RuPt5Ni4 (P4/mmm)

This crystal was built from FePt5Ni4 (P4/mmm) by replacing Fe by Ru.

VASP relaxed the cell in PBEsol, with PBE PAW potentials (Ni, Ru_pv, Pt), a 500 eV cutoff, Gaussian smearing of 0.1 eV. That geometry also served for r2SCAN (VASP) and TM (VASP). A copy was also relaxed with the machine-learned potential MACE-MPA-0.

Computing times, on virtual CPUs of a shared AMD EPYC server
Method | k-points | One run
PBEsol (VASP) | 12×12×2 | not given
r2SCAN (VASP) | 12×12×2 | not given
TM (VASP) | 12×12×2 | not given
MACE-MPA-0 | n/a | under 1 s on 1 CPU
PBEsol+DMFT (w2dynamics) | 14×14×2 | 14 min on 16 CPUs
One run is the wall time to compute the 10-atom cell from scratch, at fixed geometry with those k-points, plus any analysis of its bands, orbitals and charges, which differs between methods. DMFT's k-points and times are for primitive cells, which can have fewer atoms, and one run covers its bands and all the iterations of its loop.

Optical values are for the mean permittivity over polarisations, from direct transitions, broadened by 0.1 eV or more, and lack excitons, local fields and phonons. They have a k-mesh of their own (16×16×4), which can leave them a few per cent off. Free electrons have Gaussian fillings of 0.2 eV here, and an assumed damping of 0.1 eV. In tests on known metals, the reflectance of orange or red light was typically 5 points off, but up to 30 in coloured ones such as copper and gold. In tests on known crystals, the index and extinction at 193 nm were typically 0.1 off, and at times 0.6. TM is Tao and Mo's meta-GGA, which comes from an expansion of the density matrix. The density of states is a broadened average over interpolated bands, and can be 20% or more from the value at the Fermi level itself. The spins were started parallel, and another order may lie lower.

The crystal is tetragonal (P4/mmm). Its primitive cell in extended XYZ format, in Å:
10
Lattice="0 2.69 0 0 0 2.69 18.0662 0 0" pbc="T T T"
Ru 0 0 0
Ni 3.71 0 0
Ni 14.356 0 0
Ni 7.257 0 0
Ni 10.809 0 0
Pt 9.033 1.345 1.345
Pt 1.903 1.345 1.345
Pt 16.163 1.345 1.345
Pt 5.483 1.345 1.345
Pt 12.584 1.345 1.345

Property | Method and value
Formation energy (eV/atom) | PBEsol gives −0.061, MACE-MPA-0 gives −0.063
Spin moment per atom (μB) | PBEsol gives 0.33, r2SCAN gives 0.46, TM gives 0.41
Volume per atom (Å³) | PBEsol gives 13.07, MACE-MPA-0 gives 13.64
Reflectance at 589 nm (%) | PBEsol gives 74.7
Refractive index at 589 nm | PBEsol gives 2.22
Extinction coefficient at 193 nm | PBEsol gives 1.59
Bulk modulus (GPa) | MACE-MPA-0 gives 232
Density of states at E_F (states/eV per atom) | PBEsol gives 1.56, r2SCAN gives 1.13, TM gives 1.28

It has no band gap in PBEsol, and the states at the Fermi level are mainly Ni d and Pt d. Dynamical mean-field theory (PBEsol+DMFT in w2dynamics; U = 8.5 eV and J = 0.93 eV on Ni d; U = 4.7 eV and J = 0.62 eV on Ru d) describes the paramagnet at 600 K. Such results depend on U and J. The paramagnet is a Fermi liquid. It has a mass enhancement of 1.6 and no large unscreened d moment.

At 0 K, MACE-MPA-0 finds no imaginary vibration at the zone centre.